Relaxed structures: CdCN2

Biaxial strain was applied to CdCN2 in the (11-20) plane. Positive strain is tensile. The atoms and the rest of the lattice relaxed, so that the only stress is the imposed one.

CdCN2 (R-3m), -1.5% biaxial strain in the (11-20) plane, relaxed in r2SCAN (VASP):
{"group": "C2/m", "cell": {"a": 6.067, "b": 3.623, "c": 5.198, "beta": 112.9}, "sites": [["C", "2d", 0, 0.5, 0.5], ["Cd", "2a", 0, 0, 0], ["N", "4i", 0.0834, 0.5, 0.7565]]}

CdCN2 (R-3m), -1.5% biaxial strain in the (11-20) plane, relaxed in PBEsol (VASP):
{"group": "C2/m", "cell": {"a": 6.032, "b": 3.602, "c": 5.178, "beta": 112.85}, "sites": [["C", "2d", 0, 0.5, 0.5], ["Cd", "2a", 0, 0, 0], ["N", "4i", 0.0843, 0.5, 0.7585]]}

CdCN2 (R-3m), +1.5% biaxial strain in the (11-20) plane, relaxed in r2SCAN (VASP):
{"group": "C2/m", "cell": {"a": 6.252, "b": 3.496, "c": 5.356, "beta": 112.9}, "sites": [["C", "2d", 0, 0.5, 0.5], ["Cd", "2a", 0, 0, 0], ["N", "4i", 0.0845, 0.5, 0.7497]]}

CdCN2 (R-3m), +1.5% biaxial strain in the (11-20) plane, relaxed in PBEsol (VASP):
{"group": "C2/m", "cell": {"a": 6.215, "b": 3.475, "c": 5.336, "beta": 112.85}, "sites": [["C", "2d", 0, 0.5, 0.5], ["Cd", "2a", 0, 0, 0], ["N", "4i", 0.085, 0.5, 0.7516]]}

CdCN2 (R-3m), +3% biaxial strain in the (11-20) plane, relaxed in r2SCAN (VASP):
{"group": "C2/m", "cell": {"a": 6.344, "b": 3.444, "c": 5.435, "beta": 112.9}, "sites": [["C", "2d", 0, 0.5, 0.5], ["Cd", "2a", 0, 0, 0], ["N", "4i", 0.0837, 0.5, 0.7465]]}

CdCN2 (R-3m), +3% biaxial strain in the (11-20) plane, relaxed in PBEsol (VASP):
{"group": "C2/m", "cell": {"a": 6.307, "b": 3.422, "c": 5.415, "beta": 112.85}, "sites": [["C", "2d", 0, 0.5, 0.5], ["Cd", "2a", 0, 0, 0], ["N", "4i", 0.0841, 0.5, 0.7484]]}

CdCN2 (R-3m), +3% biaxial strain in the (11-20) plane, other dimensions held, relaxed in r2SCAN (VASP):
{"group": "C2/m", "cell": {"a": 6.344, "b": 3.556, "c": 5.435, "beta": 112.9}, "sites": [["C", "2d", 0, 0.5, 0.5], ["Cd", "2a", 0, 0, 0], ["N", "4i", 0.0821, 0.5, 0.747]]}

CdCN2 (R-3m), +3% biaxial strain in the (11-20) plane, other dimensions held, relaxed in PBEsol (VASP):
{"group": "C2/m", "cell": {"a": 6.307, "b": 3.535, "c": 5.415, "beta": 112.85}, "sites": [["C", "2d", 0, 0.5, 0.5], ["Cd", "2a", 0, 0, 0], ["N", "4i", 0.0824, 0.5, 0.7488]]}
